Trigonal Pb2CdZnSe4 from first principles

The starting structure is that of CdSe (P6_3mc), with 1/2 of the Cd replaced by Pb and 1/4 of the Cd replaced by Zn in one ordered arrangement.

How was it computed?
We optimised the atoms and lattice with plane-wave HSE06 in our DFT code, keeping the symmetry. For comparison we relaxed it with r2SCAN (our DFT code) and the machine-learned potential PET-MAD-S 1.6.

Computing times, on virtual CPUs of a shared Intel Xeon server
Method | k-points | One run
HSE06 (our DFT code) | 8×8×2 | 2.3 min on 6 CPUs
HSE06 (VASP) | 4×4×1 | not given
r2SCAN (our DFT code) | 8×8×2 | 2.3 min on 1 CPU
GLLB-SC (GPAW) | 8×8×2 | not given
PBE0 (VASP) | 4×4×1 | not given
PET-MAD-S 1.6 | n/a | under 1 s on 1 CPU
One run is the wall time to compute the 8-atom cell from scratch, at fixed geometry with those k-points, plus any analysis of its bands, orbitals and charges, which differs between methods. Semilocal runs correct the energies, forces and stresses of HSE06 (VASP) for a coarse k-mesh, and a single run's time leaves them out.

A machine-learned potential finds that this structure, once disturbed, distorts and gains at least 60 meV per atom. Spin-orbit coupling is left out of the properties listed below, though the crystal holds Pb.

Where are the atoms?
The crystal is trigonal (P3m1). Its primitive cell in extended XYZ format, in Å:
8
Lattice="4.2674 0 0 -2.1337 3.6956 0 0 0 16.2049" pbc="T T T"
Zn 0 0 12.474
Se 0 0 7.056
Se 2.134 1.232 2.401
Se 0 0 15.022
Se 2.134 1.232 11.816
Cd 2.134 1.232 15.848
Pb 0 0 3.848
Pb 2.134 1.232 8.537

Zn has 4 Se at 2.55 Å; Cd has 4 Se at 2.60 to 2.76 Å; Pb has 4 Se at 2.86 to 3.28 Å.

What does the calculation predict?
Property | HSE06 | r2SCAN | PET-MAD-S 1.6
Band gap (eV) | 1.54 | 1.18 | n/a
Formation energy (eV/atom) | −0.575 | −0.593 | −0.600
Volume per atom (Å³) | 31.95 | 31.57 | 31.62
Harmonic-mean electron mass (m_e) | n/a | 0.602 | n/a
Harmonic-mean hole mass (m_e) | n/a | 0.71 | n/a

In HSE06 the gap is indirect. PBE0 typically makes a semiconductor's gap 0.5 eV too wide. The hybrid PBE0 in the program VASP disagrees on the band gap, giving 2.21 eV. GLLB-SC in the program GPAW disagrees on the band gap, giving 1.94 eV.

What is known of its stability?
At 0 K, PET-MAD-S 1.6 finds a vibration that is very soft or unstable.